Relaxed structures from a DFT study of S on O's site in ZrO2 (Pca21)

They can include metastable forms and reference structures, such as a clean host or a free molecule. Learned potentials proposed many of the starting structures, and made any amorphous part.

A periodic cell (O63SZr32, charge -1, net moment 1 μB), relaxed in HSE06:
96
Lattice="10.5722 0 0 5.2861 -10.1442 0 5.2861 0 -10.1948" pbc="T T T"
Zr 18.663 -6.285 -10.187
Zr 8.084 -1.155 -10.155
O 6.498 -0.44 -9.136
O 19.818 -9.933 -8.991
O 14.652 -9.952 -8.879
O 11.981 -5.253 -8.9
O 17.263 -5.243 -8.931
O 9.305 -4.795 -8.927
O 14.622 -4.837 -8.945
O 11.965 -0.181 -8.936
O 14.057 -7.222 -8.543
O 16.601 -7.928 -8.403
O 11.294 -2.891 -8.379
O 13.929 -2.169 -8.376
O 8.604 -7.169 -8.321
O 5.956 -2.926 -8.308
O 8.634 -2.176 -8.349
S 11.246 -8.182 -8.034
Zr 18.341 -8.942 -7.689
Zr 15.719 -6.184 -7.713
Zr 13.076 -3.867 -7.65
Zr 10.425 -1.196 -7.664
Zr 5.164 -1.099 -7.691
Zr 10.325 -6.013 -7.58
Zr 7.711 -3.848 -7.649
Zr 13.502 -8.608 -7.185
O 9.186 -9.954 -6.407
O 6.486 -5.286 -6.357
O 14.472 -4.889 -6.389
O 6.635 -0.264 -6.364
O 11.864 -0.198 -6.416
O 14.597 -10.066 -6.284
O 11.766 -5.186 -6.328
O 9.099 -4.849 -6.346
O 15.052 -7.459 -6.037
O 7.225 -7.962 -5.827
O 7.231 -2.929 -5.785
O 12.534 -2.873 -5.82
O 4.609 -2.181 -5.818
O 9.875 -2.235 -5.829
O 9.882 -7.173 -5.676
O 12.608 -8.113 -5.366
Zr 10.752 -8.973 -5.146
Zr 16.101 -9.028 -5.098
Zr 8.087 -6.27 -5.07
Zr 13.38 -6.223 -5.071
Zr 5.449 -3.885 -5.095
Zr 8.08 -1.211 -5.1
Zr 13.431 -1.194 -5.136
Zr 10.738 -3.859 -5.039
O 12.015 -0.195 -3.88
O 9.357 -9.956 -3.843
O 14.632 -9.967 -3.822
O 6.708 -5.256 -3.81
O 12 -5.245 -3.787
O 9.348 -4.88 -3.812
O 14.66 -4.907 -3.823
O 6.679 -0.234 -3.808
O 5.993 -7.954 -3.325
O 5.984 -2.889 -3.257
O 11.294 -2.878 -3.255
O 3.357 -2.202 -3.282
O 8.632 -2.22 -3.284
O 11.212 -7.997 -3.191
O 13.951 -7.252 -3.216
O 8.595 -7.237 -3.238
Zr 7.776 -8.966 -2.577
Zr 13.003 -8.943 -2.607
Zr 10.401 -6.26 -2.552
Zr 5.116 -1.183 -2.554
Zr 10.374 -1.199 -2.586
Zr 5.115 -6.281 -2.527
Zr 7.75 -3.9 -2.549
Zr 13.059 -3.884 -2.517
O 1.218 -0.186 -1.406
O 9.13 -9.958 -1.269
O 14.404 -9.985 -1.324
O 6.483 -5.248 -1.267
O 11.768 -5.239 -1.262
O 3.85 -4.912 -1.266
O 9.127 -4.89 -1.278
O 6.483 -0.175 -1.272
O 7.17 -7.962 -0.776
O 9.85 -7.264 -0.768
O 9.846 -2.183 -0.752
O 12.501 -7.954 -0.725
O 4.566 -7.287 -0.702
O 1.934 -2.873 -0.705
O 7.214 -2.883 -0.727
O 4.576 -2.204 -0.733
Zr 5.424 -9.082 -0.142
Zr 10.709 -8.95 -0.003
Zr 8.081 -6.273 -0.033
Zr 5.453 -3.873 -0.017
Zr 10.727 -3.857 -0.009
Zr 8.062 -1.171 -0.008

A periodic cell (O63SZr32, charge -2), relaxed in HSE06:
96
Lattice="10.5722 0 0 5.2861 -10.1442 0 5.2861 0 -10.1948" pbc="T T T"
Zr 16.03 -8.953 -10.169
Zr 13.268 -1.305 -10.067
O 19.929 -10.039 -8.993
O 14.609 -4.936 -8.958
O 9.279 -4.703 -8.984
O 6.776 -0.215 -8.972
O 14.728 -10.047 -8.918
O 11.925 -5.186 -8.938
O 17.235 -5.224 -8.942
O 11.558 -2.528 -8.852
O 12.09 -0.017 -8.933
O 16.559 -7.904 -8.365
O 13.93 -7.325 -8.4
O 6 -2.854 -8.389
O 8.543 -7.086 -8.341
O 8.678 -2.183 -8.326
O 13.982 -2.215 -8.32
S 11.077 -8.062 -8.071
Zr 18.377 -8.871 -7.67
Zr 15.669 -6.22 -7.657
Zr 7.694 -3.852 -7.67
Zr 5.145 -1.139 -7.668
Zr 13.246 -9.088 -7.637
Zr 10.339 -5.829 -7.565
Zr 12.895 -3.86 -7.579
Zr 10.473 -1.371 -7.55
O 9.184 -9.919 -6.406
O 6.479 -5.245 -6.396
O 14.441 -4.872 -6.383
O 6.603 -0.261 -6.381
O 11.838 -0.174 -6.401
O 14.527 -9.994 -6.338
O 11.917 -5.415 -6.261
O 9.048 -4.828 -6.308
O 7.233 -7.964 -5.813
O 15.179 -7.273 -5.834
O 7.208 -2.887 -5.829
O 12.512 -2.813 -5.817
O 4.597 -2.149 -5.83
O 12.65 -8.071 -5.678
O 9.858 -2.134 -5.718
O 9.863 -7.144 -5.649
Zr 10.802 -8.885 -5.191
Zr 10.775 -3.89 -5.156
Zr 16.045 -8.99 -5.109
Zr 8.074 -6.275 -5.069
Zr 13.417 -6.276 -5.077
Zr 5.423 -3.876 -5.13
Zr 8.083 -1.187 -5.084
Zr 13.421 -1.123 -5.125
O 9.373 -9.925 -3.856
O 12.011 -0.168 -3.856
O 14.638 -9.962 -3.815
O 6.68 -5.265 -3.845
O 12.021 -5.234 -3.79
O 9.353 -4.891 -3.822
O 14.649 -4.902 -3.83
O 6.701 -0.179 -3.815
O 5.985 -7.968 -3.277
O 11.269 -7.944 -3.275
O 5.98 -2.873 -3.333
O 11.299 -2.856 -3.262
O 3.353 -2.18 -3.321
O 8.624 -2.212 -3.301
O 13.927 -7.276 -3.234
O 8.589 -7.242 -3.211
Zr 7.765 -8.967 -2.561
Zr 5.098 -6.28 -2.554
Zr 10.399 -6.252 -2.57
Zr 7.766 -3.919 -2.62
Zr 13.038 -3.86 -2.551
Zr 5.12 -1.169 -2.597
Zr 10.353 -1.226 -2.563
Zr 13.024 -8.974 -2.545
O 9.113 -9.97 -1.28
O 14.365 -10.014 -1.292
O 6.495 -5.289 -1.295
O 11.753 -5.242 -1.276
O 3.848 -4.923 -1.304
O 9.111 -4.913 -1.285
O 1.204 -0.237 -1.335
O 6.435 -0.176 -1.262
O 7.217 -2.892 -0.923
O 4.529 -2.234 -0.84
O 7.176 -7.984 -0.731
O 12.485 -7.924 -0.735
O 4.544 -7.307 -0.737
O 9.834 -7.273 -0.73
O 1.925 -2.892 -0.709
O 9.827 -2.219 -0.725
Zr 5.383 -9.064 -0.143
Zr 5.486 -3.86 -0.109
Zr 8.076 -6.287 -0.005
Zr 13.359 -6.24 -0.002
Zr 10.688 -3.905 -0.01
Zr 2.835 -1.208 -0.016

A periodic cell (O63SZr32, charge -3, net moment 1 μB), relaxed in HSE06:
96
Lattice="10.5722 0 0 5.2861 -10.1442 0 5.2861 0 -10.1948" pbc="T T T"
Zr 18.688 -6.291 -10.183
Zr 16.026 -3.902 -10.18
Zr 8.115 -1.201 -10.189
Zr 13.378 -6.346 -10.105
Zr 10.763 -3.905 -10.116
O 12.316 -4.851 -9.086
O 14.653 -10.007 -8.961
O 19.934 -9.931 -9.004
O 6.668 -0.154 -8.969
O 17.338 -5.266 -8.914
O 14.79 -4.917 -8.872
O 12.009 -0.194 -8.948
S 11.468 -7.394 -8.823
O 9.354 -4.872 -8.839
O 16.597 -7.989 -8.392
O 8.599 -7.341 -8.437
O 6.024 -2.839 -8.384
O 13.96 -2.156 -8.421
O 14.07 -7.289 -8.33
O 11.277 -2.81 -8.332
O 8.63 -2.175 -8.346
Zr 18.338 -9.002 -7.677
Zr 5.151 -1.081 -7.676
Zr 12.917 -8.958 -7.555
Zr 15.748 -6.292 -7.634
Zr 7.734 -3.868 -7.628
Zr 13.13 -3.817 -7.616
Zr 10.396 -1.154 -7.643
Zr 10.062 -6.262 -7.283
O 9.143 -9.997 -6.381
O 14.481 -9.929 -6.376
O 6.491 -5.215 -6.357
O 11.774 -5.227 -6.393
O 14.442 -4.879 -6.354
O 11.817 -0.194 -6.406
O 6.625 -0.37 -6.323
O 9.134 -4.678 -6.207
O 7.223 -7.967 -5.868
O 4.555 -2.213 -5.869
O 15.182 -7.229 -5.793
O 7.216 -2.892 -5.784
O 12.501 -2.863 -5.793
O 9.905 -2.135 -5.773
O 12.562 -7.967 -5.734
O 9.856 -7.189 -5.488
Zr 10.791 -8.99 -5.172
Zr 16.028 -8.964 -5.144
Zr 13.383 -6.228 -5.113
Zr 5.455 -3.855 -5.094
Zr 10.756 -3.883 -5.077
Zr 8.131 -1.188 -5.094
Zr 13.395 -1.192 -5.098
Zr 8.05 -6.244 -5.048
O 11.982 -0.204 -3.879
O 9.368 -9.997 -3.85
O 14.65 -9.964 -3.839
O 12.005 -5.255 -3.819
O 6.68 -5.226 -3.798
O 14.635 -4.877 -3.803
O 6.73 -0.169 -3.809
O 9.353 -4.883 -3.749
O 5.995 -7.951 -3.357
O 13.908 -7.25 -3.326
O 5.991 -2.853 -3.294
O 3.354 -2.215 -3.271
O 8.642 -2.234 -3.271
O 11.283 -7.95 -3.232
O 8.602 -7.255 -3.206
O 11.305 -2.902 -3.246
Zr 7.783 -8.985 -2.62
Zr 13.025 -8.911 -2.57
Zr 5.117 -6.275 -2.568
Zr 10.38 -1.234 -2.609
Zr 10.375 -6.276 -2.537
Zr 7.75 -3.923 -2.505
Zr 13.064 -3.911 -2.522
Zr 5.132 -1.185 -2.544
O 1.233 -0.289 -1.356
O 9.134 -9.995 -1.3
O 14.396 -10.035 -1.346
O 6.438 -5.266 -1.268
O 11.77 -5.264 -1.27
O 6.478 -0.162 -1.278
O 3.848 -4.932 -1.236
O 9.112 -4.89 -1.221
O 7.228 -8.025 -0.925
O 4.478 -7.398 -0.925
O 7.18 -2.815 -0.799
O 12.484 -7.95 -0.733
O 9.86 -7.288 -0.721
O 1.964 -2.909 -0.703
O 4.579 -2.214 -0.717
O 9.869 -2.214 -0.745
Zr 5.431 -9.075 -0.229
Zr 10.715 -8.973 0.001
Zr 8.085 -1.197 -0.032

A periodic cell (O63SZr32, charge -4), relaxed in HSE06:
96
Lattice="10.5722 0 0 5.2861 -10.1442 0 5.2861 0 -10.1948" pbc="T T T"
Zr 16.062 -8.94 -10.152
Zr 13.338 -6.311 -10.188
Zr 8.158 -1.235 -10.186
Zr 18.829 -6.222 -10.092
Zr 13.252 -1.341 -10.06
O 17.449 -10.098 -8.987
O 19.97 -10.049 -8.992
O 14.604 -4.931 -8.965
O 6.773 -0.214 -8.978
O 14.743 -10.021 -8.923
O 17.195 -5.241 -8.945
O 11.983 -5.105 -8.935
O 9.133 -4.438 -8.936
O 11.583 -2.479 -8.845
O 13.949 -7.32 -8.396
O 5.984 -2.849 -8.393
O 16.558 -7.912 -8.34
O 13.994 -2.195 -8.303
S 11.127 -7.966 -8.202
O 8.53 -7.058 -8.243
O 8.614 -2.079 -8.215
Zr 13.234 -9.096 -7.652
Zr 18.385 -8.869 -7.658
Zr 15.677 -6.209 -7.684
Zr 10.288 -5.771 -7.67
Zr 5.163 -1.134 -7.672
Zr 7.662 -3.867 -7.631
Zr 12.889 -3.819 -7.583
Zr 10.44 -1.45 -7.487
O 9.204 -9.897 -6.402
O 6.476 -5.248 -6.385
O 14.46 -4.843 -6.4
O 6.592 -0.236 -6.378
O 11.846 -0.17 -6.427
O 14.518 -9.994 -6.322
O 11.939 -5.389 -6.321
O 9.029 -4.786 -6.257
O 7.236 -7.967 -5.802
O 15.182 -7.268 -5.846
O 7.175 -2.854 -5.783
O 12.5 -2.795 -5.803
O 4.593 -2.144 -5.827
O 12.633 -8.054 -5.724
O 9.874 -7.155 -5.653
O 9.861 -2.135 -5.636
Zr 10.812 -8.871 -5.164
Zr 10.768 -3.94 -5.178
Zr 16.046 -8.993 -5.124
Zr 8.097 -6.279 -5.073
Zr 13.418 -6.263 -5.131
Zr 5.419 -3.87 -5.121
Zr 8.075 -1.17 -5.057
Zr 13.428 -1.121 -5.128
O 6.682 -5.263 -3.854
O 14.637 -4.907 -3.851
O 12.021 -0.176 -3.875
O 14.663 -9.968 -3.799
O 9.385 -9.941 -3.849
O 12.021 -5.25 -3.823
O 9.359 -4.907 -3.797
O 6.724 -0.162 -3.792
O 6.005 -7.973 -3.321
O 11.27 -7.945 -3.267
O 13.915 -7.284 -3.313
O 5.959 -2.886 -3.312
O 11.285 -2.885 -3.26
O 3.339 -2.19 -3.321
O 8.595 -2.226 -3.278
O 8.599 -7.262 -3.222
Zr 7.772 -8.984 -2.57
Zr 5.091 -6.31 -2.594
Zr 7.755 -3.943 -2.599
Zr 10.337 -1.263 -2.563
Zr 5.116 -1.185 -2.563
Zr 13.049 -8.929 -2.478
Zr 10.41 -6.254 -2.546
Zr 13.025 -3.878 -2.55
O 1.198 -0.269 -1.356
O 14.333 -10.094 -1.286
O 9.102 -9.989 -1.284
O 6.504 -5.374 -1.312
O 11.737 -5.196 -1.316
O 3.883 -4.923 -1.334
O 9.091 -4.941 -1.277
O 6.416 -0.177 -1.258
O 4.51 -7.461 -0.923
O 7.193 -2.933 -0.913
O 7.199 -8.018 -0.763
O 4.521 -2.246 -0.821
O 12.495 -7.898 -0.734
O 9.832 -7.273 -0.722
O 1.929 -2.887 -0.708
O 9.814 -2.256 -0.729
Zr 5.389 -9.115 -0.173
Zr 5.454 -3.97 -0.085
Zr 10.698 -3.934 -0.01

A periodic cell (O63SZr32, charge +4), relaxed in DD-RSH-CAM:
96
Lattice="10.5722 0 0 5.2861 -10.1442 0 5.2861 0 -10.1948" pbc="T T T"
Zr 15.966 -3.924 -10.163
O 6.631 -0.209 -9.054
O 14.792 -10.049 -8.972
O 19.968 -9.927 -8.914
O 11.911 -5.288 -8.935
O 17.286 -5.228 -8.889
O 14.599 -5.099 -8.897
O 9.234 -4.681 -8.922
O 12.086 -0.134 -8.915
O 16.548 -7.884 -8.432
O 8.787 -7.238 -8.441
O 5.936 -2.885 -8.373
O 11.272 -2.899 -8.438
O 13.923 -2.25 -8.432
O 13.441 -7.464 -8.235
O 8.507 -1.938 -8.229
Zr 13.239 -9.646 -7.727
Zr 18.351 -8.915 -7.64
Zr 10.178 -5.911 -7.575
Zr 13.028 -3.902 -7.637
Zr 7.674 -3.758 -7.639
Zr 10.554 -1.26 -7.575
Zr 5.044 -1.205 -7.64
S 12.055 -7.59 -7.497
Zr 15.803 -6.208 -7.54
O 9.11 -9.97 -6.372
O 6.476 -5.173 -6.354
O 14.419 -4.862 -6.351
O 6.505 -0.214 -6.391
O 11.797 -0.108 -6.377
O 14.506 -10.071 -6.286
O 11.754 -5.165 -6.329
O 9.057 -4.838 -6.317
O 12.482 -7.83 -6.019
O 7.182 -7.86 -5.9
O 9.878 -7.3 -5.93
O 15.112 -7.276 -5.864
O 12.465 -2.793 -5.936
O 7.186 -2.844 -5.809
O 9.873 -2.251 -5.83
O 4.547 -2.186 -5.847
Zr 10.639 -9.006 -5.056
Zr 16.037 -8.936 -5.066
Zr 5.458 -3.819 -5.06
Zr 13.361 -1.195 -5.086
Zr 8.092 -6.274 -5.025
Zr 13.474 -6.117 -4.991
Zr 10.761 -3.851 -5.008
Zr 8.121 -1.254 -5.01
O 9.381 -9.989 -3.818
O 14.673 -9.988 -3.796
O 6.762 -5.233 -3.815
O 12.08 -5.202 -3.767
O 9.432 -4.952 -3.793
O 14.7 -4.904 -3.794
O 6.732 -0.144 -3.849
O 12.043 -0.133 -3.845
O 11.336 -7.903 -3.407
O 13.978 -7.31 -3.363
O 6.045 -7.927 -3.293
O 8.685 -7.323 -3.312
O 6.044 -2.845 -3.291
O 11.358 -2.836 -3.302
O 8.695 -2.261 -3.308
O 3.386 -2.224 -3.304
Zr 13.048 -8.952 -2.58
Zr 10.413 -1.223 -2.567
Zr 7.775 -8.968 -2.534
Zr 5.126 -6.302 -2.525
Zr 10.439 -6.287 -2.518
Zr 7.777 -3.902 -2.548
Zr 13.077 -3.862 -2.488
Zr 5.133 -1.2 -2.542
O 9.122 -10.002 -1.29
O 14.405 -10.006 -1.292
O 6.506 -5.271 -1.287
O 3.848 -4.953 -1.258
O 9.115 -4.91 -1.267
O 1.203 -0.207 -1.348
O 6.496 -0.17 -1.291
O 11.739 -5.238 -1.24
O 12.453 -7.889 -0.826
O 4.528 -7.333 -0.773
O 7.178 -2.875 -0.764
O 4.52 -2.255 -0.775
O 9.842 -2.229 -0.755
O 7.114 -7.966 -0.675
O 9.759 -7.323 -0.736
O 1.896 -2.9 -0.707
Zr 5.341 -9.091 -0.178
Zr 8.025 -6.234 -0.099
Zr 2.811 -1.246 -0.095
Zr 10.783 -8.952 -0.027
Zr 13.34 -6.243 0
Zr 5.451 -3.896 -0.045
Zr 8.075 -1.223 -0.004

A periodic cell (O63SZr32, charge +3, net moment 1 μB), relaxed in DD-RSH-CAM:
96
Lattice="10.5722 0 0 5.2861 -10.1442 0 5.2861 0 -10.1948" pbc="T T T"
Zr 18.646 -6.256 -10.182
Zr 15.996 -3.917 -10.167
Zr 13.372 -1.209 -10.189
O 6.706 -0.238 -8.979
O 14.746 -9.997 -8.878
O 19.986 -9.935 -8.912
O 11.968 -5.185 -8.941
O 17.311 -5.228 -8.882
O 14.634 -5.11 -8.9
O 9.265 -4.708 -8.903
O 12.077 -0.128 -8.909
O 13.25 -7.484 -8.467
O 16.548 -7.877 -8.433
O 8.77 -7.236 -8.407
O 5.952 -2.891 -8.372
O 11.291 -2.863 -8.415
O 13.938 -2.245 -8.429
O 8.593 -2.059 -8.274
S 11.679 -7.694 -8.184
Zr 13.203 -9.468 -7.565
Zr 18.348 -8.914 -7.633
Zr 13.047 -3.887 -7.626
Zr 7.687 -3.766 -7.627
Zr 5.078 -1.201 -7.649
Zr 10.515 -1.245 -7.575
Zr 15.82 -6.196 -7.543
Zr 10.185 -5.879 -7.518
O 9.132 -9.952 -6.374
O 14.397 -4.907 -6.354
O 6.502 -0.26 -6.369
O 11.8 -0.115 -6.368
O 6.458 -5.178 -6.331
O 11.744 -5.181 -6.33
O 9.031 -4.817 -6.279
O 14.494 -10.092 -6.237
O 12.498 -7.995 -5.995
O 15.071 -7.34 -5.951
O 7.166 -7.857 -5.906
O 12.482 -2.808 -5.894
O 4.543 -2.205 -5.868
O 9.831 -7.252 -5.849
O 7.183 -2.852 -5.8
O 9.88 -2.251 -5.807
Zr 10.695 -8.955 -5.097
Zr 16.036 -8.948 -5.062
Zr 13.406 -6.22 -5.074
Zr 13.39 -1.184 -5.083
Zr 8.083 -6.283 -5.004
Zr 5.434 -3.829 -5.041
Zr 10.77 -3.845 -4.984
Zr 8.112 -1.277 -4.978
O 9.406 -9.979 -3.817
O 14.695 -9.998 -3.768
O 6.748 -5.219 -3.798
O 12.082 -5.224 -3.782
O 9.427 -4.941 -3.776
O 14.682 -4.942 -3.813
O 6.755 -0.138 -3.826
O 12.052 -0.147 -3.829
O 6.054 -7.907 -3.35
O 11.336 -7.902 -3.381
O 13.98 -7.336 -3.399
O 8.679 -7.301 -3.28
O 11.361 -2.851 -3.272
O 6.048 -2.825 -3.297
O 8.708 -2.261 -3.279
O 3.405 -2.236 -3.314
Zr 13.062 -8.952 -2.558
Zr 7.788 -8.967 -2.534
Zr 5.122 -6.3 -2.542
Zr 10.448 -6.282 -2.518
Zr 7.772 -3.895 -2.539
Zr 13.091 -3.881 -2.5
Zr 5.136 -1.175 -2.533
Zr 10.43 -1.217 -2.537
O 9.127 -9.987 -1.255
O 14.411 -10.006 -1.272
O 6.495 -5.25 -1.286
O 3.856 -4.949 -1.252
O 9.13 -4.885 -1.262
O 1.215 -0.2 -1.317
O 6.493 -0.158 -1.273
O 11.759 -5.238 -1.241
O 7.112 -7.927 -0.802
O 12.452 -7.889 -0.802
O 4.513 -7.348 -0.805
O 7.191 -2.858 -0.764
O 4.548 -2.227 -0.759
O 9.772 -7.307 -0.73
O 1.922 -2.888 -0.705
O 9.86 -2.221 -0.732
Zr 5.39 -9.067 -0.151
Zr 8.029 -6.213 -0.121
Zr 10.761 -8.952 -0.002
Zr 5.462 -3.872 -0.022
Zr 2.826 -1.231 -0.02

A periodic cell (O63SZr32, charge +2), relaxed in DD-RSH-CAM:
96
Lattice="10.5722 0 0 5.2861 -10.1442 0 5.2861 0 -10.1948" pbc="T T T"
Zr 16.033 -8.947 -10.191
Zr 18.658 -6.264 -10.179
Zr 16.006 -3.91 -10.165
Zr 8.111 -1.216 -10.191
Zr 13.369 -1.204 -10.188
O 14.712 -9.961 -8.85
O 19.985 -9.946 -8.949
O 17.329 -5.223 -8.878
O 11.999 -5.136 -8.931
O 14.649 -5.12 -8.899
O 9.292 -4.733 -8.896
O 6.732 -0.232 -8.947
O 12.063 -0.128 -8.911
O 13.125 -7.496 -8.517
O 16.548 -7.875 -8.431
S 11.497 -7.752 -8.396
O 8.76 -7.242 -8.395
O 5.965 -2.885 -8.374
O 11.305 -2.838 -8.404
O 13.954 -2.241 -8.432
O 8.631 -2.11 -8.313
Zr 5.1 -1.176 -7.666
Zr 18.353 -8.918 -7.642
Zr 13.07 -3.879 -7.61
Zr 7.707 -3.771 -7.625
Zr 10.49 -1.222 -7.591
Zr 13.163 -9.324 -7.483
Zr 15.833 -6.186 -7.545
Zr 10.219 -5.891 -7.507
O 9.15 -9.943 -6.397
O 14.405 -4.928 -6.352
O 6.505 -0.239 -6.358
O 11.809 -0.122 -6.377
O 14.492 -10.096 -6.251
O 6.466 -5.178 -6.32
O 11.751 -5.185 -6.332
O 9.036 -4.811 -6.276
O 15.079 -7.368 -5.998
O 7.182 -7.863 -5.912
O 12.499 -2.818 -5.869
O 4.553 -2.207 -5.883
O 12.549 -8.026 -5.764
O 9.841 -7.215 -5.811
O 7.186 -2.842 -5.808
O 9.887 -2.246 -5.804
Zr 16.043 -8.96 -5.079
Zr 10.759 -8.901 -5.101
Zr 13.384 -6.3 -5.079
Zr 13.415 -1.174 -5.096
Zr 8.087 -6.277 -5.009
Zr 5.425 -3.833 -5.037
Zr 10.777 -3.848 -4.988
Zr 8.111 -1.265 -4.986
O 9.413 -9.977 -3.828
O 14.703 -10 -3.782
O 6.753 -5.215 -3.792
O 12.077 -5.243 -3.78
O 9.422 -4.927 -3.772
O 14.695 -4.938 -3.8
O 6.757 -0.158 -3.804
O 12.054 -0.159 -3.845
O 6.052 -7.907 -3.385
O 13.985 -7.323 -3.358
O 11.306 -7.922 -3.296
O 8.674 -7.289 -3.281
O 11.36 -2.867 -3.264
O 6.046 -2.825 -3.297
O 8.707 -2.262 -3.287
O 3.41 -2.239 -3.321
Zr 7.8 -8.97 -2.565
Zr 13.054 -8.948 -2.557
Zr 10.428 -1.229 -2.552
Zr 5.127 -6.298 -2.546
Zr 10.435 -6.272 -2.506
Zr 7.771 -3.892 -2.536
Zr 13.1 -3.891 -2.507
Zr 5.139 -1.164 -2.538
O 9.126 -9.98 -1.253
O 14.395 -10.03 -1.3
O 6.485 -5.241 -1.273
O 9.121 -4.886 -1.255
O 1.227 -0.221 -1.334
O 6.485 -0.155 -1.264
O 11.76 -5.24 -1.233
O 3.856 -4.944 -1.243
O 7.115 -7.921 -0.885
O 12.459 -7.9 -0.772
O 4.494 -7.363 -0.844
O 7.195 -2.85 -0.767
O 4.558 -2.212 -0.75
O 9.765 -7.299 -0.71
O 1.93 -2.886 -0.703
O 9.864 -2.226 -0.739
Zr 5.397 -9.071 -0.212
Zr 8.003 -6.219 -0.113
Zr 5.465 -3.855 -0.003

A periodic cell (O63SZr32, charge +1, net moment 1 μB), relaxed in DD-RSH-CAM:
96
Lattice="10.5722 0 0 5.2861 -10.1442 0 5.2861 0 -10.1948" pbc="T T T"
Zr 16.031 -8.961 -10.19
Zr 13.352 -6.299 -10.17
Zr 8.109 -1.221 -10.187
O 19.949 -10.038 -9.005
O 6.775 -0.155 -8.965
O 14.72 -10.004 -8.893
O 17.284 -5.252 -8.91
O 11.987 -5.216 -8.876
O 14.647 -4.943 -8.898
O 9.287 -4.779 -8.922
O 12.04 -0.172 -8.921
O 16.603 -7.919 -8.403
O 13.856 -7.349 -8.392
O 11.29 -2.879 -8.392
O 5.989 -2.842 -8.42
O 13.943 -2.222 -8.415
O 8.69 -7.243 -8.338
O 8.64 -2.166 -8.347
S 10.943 -8.018 -8.175
Zr 7.678 -3.823 -7.652
Zr 5.138 -1.159 -7.658
Zr 13.214 -9.101 -7.588
Zr 18.317 -8.974 -7.631
Zr 15.688 -6.262 -7.615
Zr 13.084 -3.857 -7.613
Zr 10.457 -1.226 -7.615
Zr 10.314 -5.834 -7.512
O 9.162 -9.952 -6.4
O 6.436 -5.217 -6.364
O 6.549 -0.211 -6.375
O 11.801 -0.138 -6.387
O 14.477 -10.018 -6.332
O 11.755 -5.128 -6.298
O 14.383 -4.926 -6.349
O 9.045 -4.795 -6.305
O 7.224 -7.923 -5.852
O 15.147 -7.306 -5.861
O 12.495 -2.797 -5.856
O 4.565 -2.213 -5.891
O 12.56 -7.974 -5.781
O 7.181 -2.85 -5.846
O 9.875 -2.197 -5.809
O 9.866 -7.145 -5.719
Zr 16.048 -8.956 -5.074
Zr 10.772 -8.892 -5.139
Zr 13.39 -6.275 -5.053
Zr 5.441 -3.867 -5.07
Zr 8.084 -1.214 -5.071
Zr 13.42 -1.17 -5.099
Zr 8.087 -6.273 -5.046
Zr 10.752 -3.814 -4.981
O 12.049 -0.157 -3.854
O 9.409 -9.96 -3.837
O 14.674 -9.992 -3.828
O 6.746 -5.229 -3.798
O 12.062 -5.221 -3.783
O 9.399 -4.903 -3.772
O 14.693 -4.922 -3.799
O 6.742 -0.156 -3.824
O 6.024 -7.949 -3.294
O 11.304 -7.922 -3.304
O 8.639 -7.276 -3.26
O 13.961 -7.296 -3.308
O 11.346 -2.854 -3.263
O 6.035 -2.845 -3.302
O 8.675 -2.256 -3.323
O 3.399 -2.222 -3.323
Zr 7.803 -8.974 -2.558
Zr 13.037 -8.946 -2.57
Zr 5.139 -1.175 -2.56
Zr 10.393 -1.216 -2.581
Zr 5.134 -6.283 -2.533
Zr 10.408 -6.273 -2.524
Zr 7.775 -3.906 -2.526
Zr 13.096 -3.881 -2.516
O 9.129 -9.993 -1.263
O 14.401 -10.02 -1.331
O 11.764 -5.249 -1.257
O 3.846 -4.942 -1.258
O 1.222 -0.243 -1.349
O 6.484 -0.163 -1.274
O 6.479 -5.26 -1.247
O 9.111 -4.932 -1.24
O 7.158 -7.964 -0.76
O 12.48 -7.925 -0.756
O 4.509 -7.339 -0.801
O 7.197 -2.875 -0.752
O 4.565 -2.232 -0.77
O 9.842 -2.24 -0.784
O 9.822 -7.306 -0.737
O 1.936 -2.894 -0.718
Zr 5.394 -9.076 -0.226
Zr 13.354 -6.256 -0.011
Zr 5.465 -3.873 -0.017
Zr 10.711 -3.908 0.001
Zr 8.089 -1.21 0
